Relaxed structures: CrFeB2

Films of CrFeB2 with (010) faces were cut to different thicknesses. Each has the bulk's composition, and bare surfaces. Indices refer to the conventional cell of the ordered crystal (Pmc21). The in-plane lattice was held at the bulk's, and all atoms relaxed.

CrFeB2 (Pmc21), spin-polarized, relaxed in PBEsol (GPAW):
{"group": "Pmc2_1", "cell": {"a": 2.911, "b": 4.078, "c": 5.436}, "sites": [["B", "2a", 0, 0.3726, 0.035], ["B", "2b", 0.5, 0.142, 0.9647], ["Cr", "2a", 0, 0.1261, 0.6787], ["Fe", "2b", 0.5, 0.3651, 0.3216]]}

The (010) surface of CrFeB2 (Pmc21), 4.1 Å film, spin-polarized, relaxed in PBEsol (GPAW) (doubtful):
8
Lattice="5.436 0 0 0 2.9108 0 0 0 16.049" pbc="T T F"
B 0.258 1.455 6.565
Cr 1.772 0 6.655
B 5.079 0 7.028
Fe 3.763 1.455 7.495
Fe 1.045 1.455 8.554
B 2.361 0 9.021
Cr 4.49 0 9.394
B 2.976 1.455 9.484

The (010) surface of CrFeB2 (Pmc21), 8.1 Å film, spin-polarized, relaxed in PBEsol (GPAW):
16
Lattice="5.436 0 0 0 2.9108 0 0 0 20.1208" pbc="T T F"
Cr 1.717 0 6.564
B 0.219 1.455 6.597
B 5.17 0 7.285
Fe 3.695 1.455 7.504
B 2.533 0 8.547
Fe 0.999 1.455 8.586
Cr 4.483 0 9.537
B 2.927 1.455 9.495
Cr 1.765 0 10.584
B 0.209 1.455 10.626
Fe 3.717 1.455 11.535
B 5.251 0 11.574
Fe 0.977 1.455 12.616
B 2.452 0 12.836
B 2.937 1.455 13.524
Cr 4.435 0 13.557

The (010) surface of CrFeB2 (Pmc21), 12.2 Å film, spin-polarized, relaxed in PBEsol (GPAW):
24
Lattice="5.436 0 0 0 2.9108 0 0 0 24.1926" pbc="T T F"
Cr 1.729 0 6.553
B 0.226 1.455 6.577
B 5.168 0 7.255
Fe 3.705 1.455 7.514
B 2.532 0 8.546
Fe 0.987 1.455 8.571
Cr 4.491 0 9.526
B 2.92 1.455 9.497
Cr 1.733 0 10.563
B 0.194 1.455 10.646
Fe 3.688 1.455 11.53
B 5.242 0 11.583
B 2.524 0 12.61
Fe 0.97 1.455 12.662
B 2.912 1.455 13.547
Cr 4.451 0 13.629
Cr 1.773 0 14.667
B 0.202 1.455 14.696
B 5.25 0 15.647
Fe 3.705 1.455 15.621
Fe 0.987 1.455 16.678
B 2.45 0 16.937
Cr 4.447 0 17.64
B 2.944 1.455 17.615
